Relaxed structures: ZrSnS3Se

One point defect at a time was put into ZrSnS3Se: Se-on-S antisite (site 1 of 3); S vacancy (site 3 of 3). The perfect cell has 36 atoms. Its lattice was held, and the atoms relaxed.

ZrSnS3Se (Cm), relaxed in r2SCAN+rVV10:
{"group": "Cm", "cell": {"a": 13.478, "b": 3.698, "c": 6.494, "beta": 117.0}, "sites": [["S", "2a", 0.1208, 0.5, 0.9606], ["S", "2a", 0.1225, 0, 0.4459], ["S", "2a", 0.3844, 0.5, 0.5447], ["Se", "2a", 0.3668, 0, 0.0422], ["Sn", "2a", 0.4946, 0.5, 0.9907], ["Zr", "2a", 0.011, 0.5, 0.5159]]}

A neutral Se-on-S antisite (site 1 of 3) in ZrSnS3Se (Cm), 36-atom cell, relaxed in r2SCAN+D3(BJ):
36
Lattice="-6.9022 5.5443 0.222 6.9022 5.5443 -0.222 -0.8187 -5.5443 -11.2445" pbc="T T T"
Sn -0.876 -1.853 -11.239
Sn -0.876 1.853 -11.239
S 3.812 0 -10.137
S -3.097 -1.853 -9.912
S -3.097 1.853 -9.912
S 0.005 -3.707 -9.683
S -0.006 0 -9.689
S 0.005 3.707 -9.683
Zr 4.704 1.848 -8.576
Zr -2.198 3.696 -8.354
Zr -2.224 0 -8.347
Se 2.146 1.853 -7.441
Se -4.755 0 -7.224
Se -4.756 3.692 -7.219
S -1.529 -1.851 -6.74
S -1.529 1.851 -6.74
S -1.567 5.544 -6.713
Sn 2.971 0 -5.739
Sn 2.997 3.689 -5.746
Sn -3.905 1.855 -5.524
S 0.755 0 -4.403
S 0.758 3.685 -4.42
S 0.758 7.403 -4.42
S 3.853 1.832 -4.169
Se 3.968 5.544 -4.093
S -3.049 3.712 -3.947
Zr 1.65 1.85 -2.847
Zr 1.514 5.544 -2.833
Zr -5.252 3.695 -2.625
Se -0.905 1.858 -1.7
Se -0.959 5.544 -1.683
Se -0.905 9.231 -1.7
S 2.283 3.706 -1.22
S 2.283 7.382 -1.22
S -4.608 5.544 -0.989
Sn 6.837 5.544 -0.232

A neutral Se-on-S antisite (site 1 of 3) in ZrSnS3Se (Cm), 36-atom cell, relaxed in rVV10:
36
Lattice="-6.8941 5.6314 0.3447 6.8941 5.6314 -0.3447 -0.6207 -5.6314 -11.333" pbc="T T T"
Sn -0.742 -1.883 -11.318
Sn -0.742 1.883 -11.318
S 3.951 0 -10.29
S -2.955 -1.883 -9.935
S -2.955 1.883 -9.935
S 0.195 -3.77 -9.737
S 0.186 0 -9.74
S 0.195 3.77 -9.737
Zr 4.894 1.874 -8.712
Zr -2.025 0 -8.358
Zr -2 3.758 -8.367
Se 2.255 1.887 -7.635
Se -4.635 0 -7.298
Se -4.639 3.744 -7.29
S -1.352 -1.881 -6.761
S -1.352 1.881 -6.761
S -1.409 5.631 -6.729
Sn 3.047 3.749 -5.854
Sn 2.993 0 -5.846
Sn -3.847 1.883 -5.51
S 0.81 3.75 -4.466
S 0.81 7.513 -4.466
S 0.79 0 -4.447
S 3.94 1.852 -4.237
Se 4.073 5.631 -4.15
S -2.954 3.779 -3.892
Zr 1.749 1.883 -2.885
Zr 1.58 5.631 -2.846
Zr -5.146 3.748 -2.54
Se -0.897 1.893 -1.791
Se -0.959 5.631 -1.766
Se -0.897 9.37 -1.791
S 2.34 3.759 -1.254
S 2.34 7.504 -1.254
S -4.552 5.631 -0.9
Sn 6.771 5.631 -0.363

A neutral Se-on-S antisite (site 1 of 3) in ZrSnS3Se (Cm), 36-atom cell, relaxed in r2SCAN+rVV10:
36
Lattice="-6.9135 5.5475 0.2188 6.9135 5.5475 -0.2188 -0.8254 -5.5475 -11.2538" pbc="T T T"
Sn -0.884 -1.854 -11.248
Sn -0.884 1.854 -11.248
S 3.813 0 -10.143
S -3.107 -1.855 -9.921
S -3.107 1.855 -9.921
S 0 -3.709 -9.691
S -0.011 0 -9.696
S 0 3.709 -9.691
Zr 4.708 1.849 -8.58
Zr -2.232 0 -8.356
Zr -2.205 3.699 -8.361
Se 2.148 1.854 -7.446
Se -4.765 0 -7.231
Se -4.765 3.693 -7.227
S -1.534 -1.852 -6.747
S -1.534 1.852 -6.747
S -1.572 5.548 -6.72
Sn 2.97 0 -5.741
Sn 3 3.692 -5.749
Sn -3.913 1.856 -5.53
S 0.752 0 -4.406
S 0.759 3.688 -4.424
S 0.759 7.407 -4.424
S 3.857 1.833 -4.17
Se 3.974 5.548 -4.093
S -3.057 3.715 -3.951
Zr 1.651 1.851 -2.849
Zr 1.516 5.548 -2.834
Zr -5.262 3.697 -2.63
Se -0.907 1.86 -1.702
Se -0.96 5.548 -1.684
Se -0.907 9.235 -1.702
S 2.286 3.708 -1.221
S 2.286 7.387 -1.221
S -4.617 5.548 -0.993
Sn 6.846 5.548 -0.229

A neutral S vacancy (site 3 of 3) in ZrSnS3Se (Cm), 36-atom cell, relaxed in r2SCAN+D3(BJ):
35
Lattice="-6.9022 5.5443 0.222 6.9022 5.5443 -0.222 -0.8187 -5.5443 -11.2445" pbc="T T T"
S -3.085 -1.933 -9.882
S -3.085 1.933 -9.882
S -0.056 0 -9.65
S -0.128 -3.765 -9.639
S -0.128 3.765 -9.639
Zr -2.307 0 -8.437
Zr 4.789 2.086 -8.325
Zr -2.114 3.458 -8.103
Se 2.222 1.845 -7.571
Se -4.772 0 -7.268
Se -4.68 3.699 -7.349
S -1.566 5.544 -6.822
S -1.475 -1.697 -6.65
S -1.475 1.697 -6.65
Sn 2.969 0 -5.759
Sn 2.896 3.71 -5.715
Sn -4.006 1.834 -5.493
S 0.758 0 -4.432
S 0.702 3.709 -4.411
S 0.702 7.38 -4.411
S 3.817 1.872 -4.15
S 3.785 5.544 -4.122
S -3.085 3.672 -3.928
Zr 1.607 1.877 -2.897
Zr 1.614 5.544 -2.8
Zr -5.295 3.667 -2.675
Se -0.926 5.544 -1.764
Se -0.899 1.792 -1.71
Se -0.899 9.296 -1.71
S 2.285 3.678 -1.199
S 2.285 7.411 -1.199
S -4.44 5.544 -1.05
Sn -0.057 3.703 -0.034
Sn -0.057 7.385 -0.034
Sn -6.625 5.544 0.058

A neutral S vacancy (site 3 of 3) in ZrSnS3Se (Cm), 36-atom cell, relaxed in rVV10:
35
Lattice="-6.8941 5.6314 0.3447 6.8941 5.6314 -0.3447 -0.6207 -5.6314 -11.333" pbc="T T T"
S -2.944 -1.943 -9.912
S -2.944 1.943 -9.912
S 0.055 -3.815 -9.687
S 0.15 0 -9.714
S 0.055 3.815 -9.687
Zr -2.105 0 -8.454
Zr 4.936 2.13 -8.48
Zr -1.958 3.501 -8.135
Se 2.313 1.873 -7.756
Se -4.581 3.758 -7.411
Se -4.664 0 -7.334
S -1.415 5.631 -6.887
S -1.293 -1.729 -6.68
S -1.293 1.729 -6.68
Sn 3.03 0 -5.871
Sn 2.914 3.767 -5.823
Sn -3.98 1.864 -5.478
S 0.805 0 -4.455
S 0.732 3.768 -4.435
S 0.732 7.494 -4.435
S 3.909 1.91 -4.212
S 3.87 5.631 -4.199
S -2.985 3.721 -3.867
Zr 1.7 1.908 -2.933
Zr 1.715 5.631 -2.825
Zr -5.194 3.723 -2.588
Se -0.893 1.824 -1.787
Se -0.914 5.631 -1.841
Se -0.893 9.439 -1.787
S 2.351 3.737 -1.221
S 2.351 7.526 -1.221
S -4.387 5.631 -0.934
Sn -0.086 3.759 -0.043
Sn -0.086 7.504 -0.043
Sn -6.631 5.631 0.18

A neutral S vacancy (site 3 of 3) in ZrSnS3Se (Cm), 36-atom cell, relaxed in r2SCAN+rVV10:
35
Lattice="-6.9135 5.5475 0.2188 6.9135 5.5475 -0.2188 -0.8254 -5.5475 -11.2538" pbc="T T T"
S -3.094 -1.934 -9.893
S -3.094 1.934 -9.893
S -0.063 0 -9.659
S -0.131 -3.765 -9.648
S -0.131 3.765 -9.648
Zr -2.318 0 -8.445
Zr 4.791 2.086 -8.331
Zr -2.122 3.462 -8.112
Se 2.223 1.847 -7.577
Se -4.691 3.701 -7.358
Se -4.784 0 -7.279
S -1.57 5.548 -6.83
S -1.481 -1.698 -6.66
S -1.481 1.698 -6.66
Sn 2.969 0 -5.762
Sn 2.896 3.713 -5.718
Sn -4.018 1.835 -5.499
S 0.756 0 -4.431
S 0.701 3.71 -4.411
S 0.701 7.385 -4.411
S 3.821 1.872 -4.15
S 3.789 5.548 -4.122
S -3.092 3.675 -3.932
Zr 1.612 1.877 -2.898
Zr 1.618 5.548 -2.802
Zr -5.302 3.67 -2.679
Se -0.927 5.548 -1.764
Se -0.899 1.795 -1.711
Se -0.899 9.3 -1.711
S 2.287 3.68 -1.197
S 2.287 7.415 -1.197
S -4.449 5.548 -1.05
Sn -0.056 3.706 -0.034
Sn -0.056 7.389 -0.034
Sn -6.637 5.548 0.055
